Crystal record: PtAgRu6 (P4/mmm)

PtAgRu6 was built from PtAgCu6 (P4/mmm) by replacing Cu by Ru.

How was it computed?
Structure relaxed by r2SCAN in our DFT code. Relaxed separately: the hybrid HSE06 (our DFT code), PBEsol (our DFT code) and the machine-learned potential SevenNet-0.

Computing times, on virtual CPUs of a shared AMD EPYC server
Method | k-points | One run
r2SCAN (our DFT code) | 9×9×5 | 51 s on 1 CPU
r2SCAN (VASP) | 9×9×5 | not given
PBEsol (our DFT code) | 9×9×5 | 46 s on 1 CPU
r2SCAN+SOC (our DFT code) | 9×9×5 | 80 s on 1 CPU
HSE06 (our DFT code) | 7×7×4 | 44 s on 4 CPUs
SevenNet-0 | n/a | under 1 s on 1 CPU
One run is the wall time to compute the 8-atom cell from scratch, at fixed geometry with those k-points, plus any analysis of its bands, orbitals and charges, which differs between methods.

HSE06 tends to make a metal's bands too wide and its moments too large, so a GGA is often nearer to measurement. The density of states is a broadened average over interpolated bands, and can be 20% or more from the value at the Fermi level itself.

Where are the atoms?
The crystal is tetragonal (P4/mmm). Its primitive cell in extended XYZ format, in Å:
8
Lattice="3.8308 0 0 0 3.8308 0 0 0 7.6877" pbc="T T T"
Ru 1.915 1.915 0
Ru 1.915 1.915 3.844
Ru 0 1.915 1.879
Ru 0 1.915 5.808
Ru 1.915 0 1.879
Ru 1.915 0 5.808
Ag 0 0 3.844
Pt 0 0 0

What is known of its stability?
At 0 K, PBEsol finds no imaginary vibration at the zone centre, though SevenNet-0 finds it unstable, with imaginary vibration at the zone centre (down to 173i cm⁻¹). In r2SCAN it is unstable against its elements.

What does the calculation predict?
Property | Method and value
Formation energy (eV/atom) | r2SCAN gives 0.348, HSE06 gives 0.412, PBEsol gives 0.326, SevenNet-0 gives 0.309
Volume per atom (Å³) | r2SCAN gives 14.10, HSE06 gives 13.85, PBEsol gives 13.89, SevenNet-0 gives 14.66
Bulk modulus (GPa) | PBEsol gives 299
Density of states at E_F (states/eV per atom) | r2SCAN gives 1.25, HSE06 gives 0.92, PBEsol gives 1.25
Shear modulus (GPa) | PBEsol gives 163
Debye temperature from elasticity (K) | PBEsol gives 477
Highest phonon at Γ (cm⁻¹) | PBEsol gives 229, SevenNet-0 gives 209

It has no band gap in r2SCAN, and the states at the Fermi level are mainly Ru d. It has none in HSE06 either.